Relaxed structures: Hg4ZnSe2Te3

In Hg4ZnSe2Te3, every Hg atom was replaced by Mg or Cd. Each began in the structure of Hg4ZnSe2Te3, and the atoms and the lattice relaxed within its symmetry.

Hg4ZnSe2Te3 (R3m), relaxed in SG4 (VASP):
{"group": "R3m", "cell": {"a": 4.433, "c": 54.54}, "sites": [["Hg", "3a", 0, 0, 0.0033], ["Hg", "3a", 0, 0, 0.1945], ["Hg", "3a", 0, 0, 0.5988], ["Hg", "3a", 0, 0, 0.7975], ["Se", "3a", 0, 0, 0.1462], ["Se", "3a", 0, 0, 0.7484], ["Te", "3a", 0, 0, 0.3564], ["Te", "3a", 0, 0, 0.5478], ["Te", "3a", 0, 0, 0.9523], ["Zn", "3a", 0, 0, 0.4047]]}

Hg4ZnSe2Te3 (R3m), relaxed in AM05+U (VASP):
{"group": "R3m", "cell": {"a": 4.453, "c": 54.67}, "sites": [["Hg", "3a", 0, 0, 0.2026], ["Hg", "3a", 0, 0, 0.401], ["Hg", "3a", 0, 0, 0.8053], ["Hg", "3a", 0, 0, 0.9966], ["Se", "3a", 0, 0, 0.2517], ["Se", "3a", 0, 0, 0.8537], ["Te", "3a", 0, 0, 0.0478], ["Te", "3a", 0, 0, 0.4521], ["Te", "3a", 0, 0, 0.6437], ["Zn", "3a", 0, 0, 0.5956]]}

Hg4ZnSe2Te3 (R3m), relaxed in HSE06 (our DFT code):
{"group": "R3m", "cell": {"a": 4.472, "c": 54.904}, "sites": [["Hg", "3a", 0, 0, 0.0031], ["Hg", "3a", 0, 0, 0.1949], ["Hg", "3a", 0, 0, 0.5989], ["Hg", "3a", 0, 0, 0.7978], ["Se", "3a", 0, 0, 0.1465], ["Se", "3a", 0, 0, 0.7489], ["Te", "3a", 0, 0, 0.3559], ["Te", "3a", 0, 0, 0.5478], ["Te", "3a", 0, 0, 0.952], ["Zn", "3a", 0, 0, 0.4043]]}

Hg4ZnSe2Te3 (R3m), relaxed in LDA (CP2K):
{"group": "R3m", "cell": {"a": 4.4, "c": 54.175}, "sites": [["Hg", "3a", 0, 0, 0.2025], ["Hg", "3a", 0, 0, 0.4013], ["Hg", "3a", 0, 0, 0.8058], ["Hg", "3a", 0, 0, 0.9966], ["Se", "3a", 0, 0, 0.2515], ["Se", "3a", 0, 0, 0.854], ["Te", "3a", 0, 0, 0.0477], ["Te", "3a", 0, 0, 0.4523], ["Te", "3a", 0, 0, 0.6433], ["Zn", "3a", 0, 0, 0.595]]}

Mg4ZnSe2Te3 (R3m), relaxed in PBEsol (our DFT code):
{"group": "R3m", "cell": {"a": 4.347, "c": 53.911}, "sites": [["Mg", "3a", 0, 0, 0.0033], ["Mg", "3a", 0, 0, 0.1933], ["Mg", "3a", 0, 0, 0.5983], ["Mg", "3a", 0, 0, 0.7983], ["Se", "3a", 0, 0, 0.1457], ["Se", "3a", 0, 0, 0.7506], ["Te", "3a", 0, 0, 0.3565], ["Te", "3a", 0, 0, 0.5469], ["Te", "3a", 0, 0, 0.9519], ["Zn", "3a", 0, 0, 0.4052]]}

Mg4ZnSe2Te3 (R3m), relaxed in AM05+U (VASP):
{"group": "R3m", "cell": {"a": 4.363, "c": 54.062}, "sites": [["Mg", "3a", 0, 0, 0.0034], ["Mg", "3a", 0, 0, 0.1933], ["Mg", "3a", 0, 0, 0.5984], ["Mg", "3a", 0, 0, 0.7982], ["Se", "3a", 0, 0, 0.1458], ["Se", "3a", 0, 0, 0.7505], ["Te", "3a", 0, 0, 0.3566], ["Te", "3a", 0, 0, 0.5469], ["Te", "3a", 0, 0, 0.9519], ["Zn", "3a", 0, 0, 0.405]]}

Mg4ZnSe2Te3 (R3m), relaxed in HSE06 (our DFT code):
{"group": "R3m", "cell": {"a": 4.377, "c": 54.074}, "sites": [["Mg", "3a", 0, 0, 0.0031], ["Mg", "3a", 0, 0, 0.1936], ["Mg", "3a", 0, 0, 0.5984], ["Mg", "3a", 0, 0, 0.7986], ["Se", "3a", 0, 0, 0.1461], ["Se", "3a", 0, 0, 0.751], ["Te", "3a", 0, 0, 0.3559], ["Te", "3a", 0, 0, 0.5469], ["Te", "3a", 0, 0, 0.9515], ["Zn", "3a", 0, 0, 0.405]]}

Mg4ZnSe2Te3 (R3m), relaxed in LDA (CP2K):
{"group": "R3m", "cell": {"a": 4.329, "c": 53.652}, "sites": [["Mg", "3a", 0, 0, 0.0035], ["Mg", "3a", 0, 0, 0.1932], ["Mg", "3a", 0, 0, 0.5985], ["Mg", "3a", 0, 0, 0.798], ["Se", "3a", 0, 0, 0.1456], ["Se", "3a", 0, 0, 0.7502], ["Te", "3a", 0, 0, 0.3568], ["Te", "3a", 0, 0, 0.5469], ["Te", "3a", 0, 0, 0.952], ["Zn", "3a", 0, 0, 0.4054]]}

Cd4ZnSe2Te3 (R3m), relaxed in r2SCAN (our DFT code):
{"group": "R3m", "cell": {"a": 4.45, "c": 54.847}, "sites": [["Cd", "3a", 0, 0, 0.0034], ["Cd", "3a", 0, 0, 0.1942], ["Cd", "3a", 0, 0, 0.5987], ["Cd", "3a", 0, 0, 0.7978], ["Se", "3a", 0, 0, 0.146], ["Se", "3a", 0, 0, 0.7493], ["Te", "3a", 0, 0, 0.3565], ["Te", "3a", 0, 0, 0.5475], ["Te", "3a", 0, 0, 0.9521], ["Zn", "3a", 0, 0, 0.4046]]}

Cd4ZnSe2Te3 (R3m), relaxed in PBEsol (our DFT code):
{"group": "R3m", "cell": {"a": 4.411, "c": 54.294}, "sites": [["Cd", "3a", 0, 0, 0.0033], ["Cd", "3a", 0, 0, 0.1943], ["Cd", "3a", 0, 0, 0.5988], ["Cd", "3a", 0, 0, 0.7978], ["Se", "3a", 0, 0, 0.146], ["Se", "3a", 0, 0, 0.7492], ["Te", "3a", 0, 0, 0.3564], ["Te", "3a", 0, 0, 0.5475], ["Te", "3a", 0, 0, 0.952], ["Zn", "3a", 0, 0, 0.4047]]}

Cd4ZnSe2Te3 (R3m), relaxed in SG4 (VASP):
{"group": "R3m", "cell": {"a": 4.411, "c": 54.373}, "sites": [["Cd", "3a", 0, 0, 0.2023], ["Cd", "3a", 0, 0, 0.4012], ["Cd", "3a", 0, 0, 0.8058], ["Cd", "3a", 0, 0, 0.9966], ["Se", "3a", 0, 0, 0.251], ["Se", "3a", 0, 0, 0.8541], ["Te", "3a", 0, 0, 0.0479], ["Te", "3a", 0, 0, 0.4525], ["Te", "3a", 0, 0, 0.6435], ["Zn", "3a", 0, 0, 0.5952]]}

Cd4ZnSe2Te3 (R3m), relaxed in AM05+U (VASP):
{"group": "R3m", "cell": {"a": 4.429, "c": 54.481}, "sites": [["Cd", "3a", 0, 0, 0.2023], ["Cd", "3a", 0, 0, 0.4011], ["Cd", "3a", 0, 0, 0.8056], ["Cd", "3a", 0, 0, 0.9966], ["Se", "3a", 0, 0, 0.2511], ["Se", "3a", 0, 0, 0.8539], ["Te", "3a", 0, 0, 0.0479], ["Te", "3a", 0, 0, 0.4524], ["Te", "3a", 0, 0, 0.6436], ["Zn", "3a", 0, 0, 0.5955]]}

Cd4ZnSe2Te3 (R3m), relaxed in HSE06 (our DFT code):
{"group": "R3m", "cell": {"a": 4.459, "c": 54.937}, "sites": [["Cd", "3a", 0, 0, 0.2021], ["Cd", "3a", 0, 0, 0.4012], ["Cd", "3a", 0, 0, 0.8056], ["Cd", "3a", 0, 0, 0.9968], ["Se", "3a", 0, 0, 0.2506], ["Se", "3a", 0, 0, 0.8538], ["Te", "3a", 0, 0, 0.0481], ["Te", "3a", 0, 0, 0.4525], ["Te", "3a", 0, 0, 0.6438], ["Zn", "3a", 0, 0, 0.5955]]}

Cd4ZnSe2Te3 (R3m), relaxed in LDA (CP2K):
{"group": "R3m", "cell": {"a": 4.382, "c": 53.954}, "sites": [["Cd", "3a", 0, 0, 0.2022], ["Cd", "3a", 0, 0, 0.4013], ["Cd", "3a", 0, 0, 0.8059], ["Cd", "3a", 0, 0, 0.9966], ["Se", "3a", 0, 0, 0.2509], ["Se", "3a", 0, 0, 0.8541], ["Te", "3a", 0, 0, 0.0479], ["Te", "3a", 0, 0, 0.4526], ["Te", "3a", 0, 0, 0.6434], ["Zn", "3a", 0, 0, 0.5951]]}

Cd4ZnSe2Te3 (R3m), held on the lattice of Hg4ZnSe2Te3, relaxed in r2SCAN (our DFT code):
{"group": "R3m", "cell": {"a": 4.467, "c": 55.013}, "sites": [["Cd", "3a", 0, 0, 0.0034], ["Cd", "3a", 0, 0, 0.1942], ["Cd", "3a", 0, 0, 0.5988], ["Cd", "3a", 0, 0, 0.7978], ["Se", "3a", 0, 0, 0.146], ["Se", "3a", 0, 0, 0.7493], ["Te", "3a", 0, 0, 0.3564], ["Te", "3a", 0, 0, 0.5475], ["Te", "3a", 0, 0, 0.9521], ["Zn", "3a", 0, 0, 0.4045]]}

Cd4ZnSe2Te3 (R3m), held on the lattice of Hg4ZnSe2Te3, relaxed in PBEsol (our DFT code):
{"group": "R3m", "cell": {"a": 4.431, "c": 54.491}, "sites": [["Cd", "3a", 0, 0, 0.0033], ["Cd", "3a", 0, 0, 0.1943], ["Cd", "3a", 0, 0, 0.5988], ["Cd", "3a", 0, 0, 0.7979], ["Se", "3a", 0, 0, 0.1461], ["Se", "3a", 0, 0, 0.7492], ["Te", "3a", 0, 0, 0.3563], ["Te", "3a", 0, 0, 0.5475], ["Te", "3a", 0, 0, 0.952], ["Zn", "3a", 0, 0, 0.4046]]}

Cd4ZnSe2Te3 (R3m), held on the lattice of Hg4ZnSe2Te3, relaxed in AM05+U (VASP):
{"group": "R3m", "cell": {"a": 4.452, "c": 54.673}, "sites": [["Cd", "3a", 0, 0, 0.2023], ["Cd", "3a", 0, 0, 0.4011], ["Cd", "3a", 0, 0, 0.8055], ["Cd", "3a", 0, 0, 0.9966], ["Se", "3a", 0, 0, 0.251], ["Se", "3a", 0, 0, 0.8539], ["Te", "3a", 0, 0, 0.048], ["Te", "3a", 0, 0, 0.4525], ["Te", "3a", 0, 0, 0.6437], ["Zn", "3a", 0, 0, 0.5956]]}

Cd4ZnSe2Te3 (R3m), held on the lattice of Hg4ZnSe2Te3, relaxed in HSE06 (our DFT code):
{"group": "R3m", "cell": {"a": 4.472, "c": 54.894}, "sites": [["Cd", "3a", 0, 0, 0.0033], ["Cd", "3a", 0, 0, 0.1945], ["Cd", "3a", 0, 0, 0.5989], ["Cd", "3a", 0, 0, 0.798], ["Se", "3a", 0, 0, 0.1462], ["Se", "3a", 0, 0, 0.7494], ["Te", "3a", 0, 0, 0.3561], ["Te", "3a", 0, 0, 0.5475], ["Te", "3a", 0, 0, 0.9519], ["Zn", "3a", 0, 0, 0.4044]]}

Cd4ZnSe2Te3 (R3m), held on the lattice of Hg4ZnSe2Te3, relaxed in LDA (CP2K):
{"group": "R3m", "cell": {"a": 4.4, "c": 54.171}, "sites": [["Cd", "3a", 0, 0, 0.2022], ["Cd", "3a", 0, 0, 0.4013], ["Cd", "3a", 0, 0, 0.8058], ["Cd", "3a", 0, 0, 0.9966], ["Se", "3a", 0, 0, 0.2508], ["Se", "3a", 0, 0, 0.854], ["Te", "3a", 0, 0, 0.048], ["Te", "3a", 0, 0, 0.4526], ["Te", "3a", 0, 0, 0.6435], ["Zn", "3a", 0, 0, 0.5952]]}
